Relaxed structures: NaAg2SbS4

In NaAg2SbS4, every Sb atom was replaced by P, As, Nb or Bi. Each began in the structure of NaAg2SbS4, and the atoms and the lattice relaxed within its symmetry.

NaAg2AsS4 (I-42m), held on the lattice of NaAg2SbS4, relaxed in LDA (VASP):
{"group": "I-42m", "cell": {"a": 6.067, "c": 10.306}, "sites": [["Ag", "4d", 0, 0.5, 0.25], ["As", "2b", 0, 0, 0.5], ["Na", "2a", 0, 0, 0], ["S", "8i", 0.2087, 0.2087, 0.6271]]}
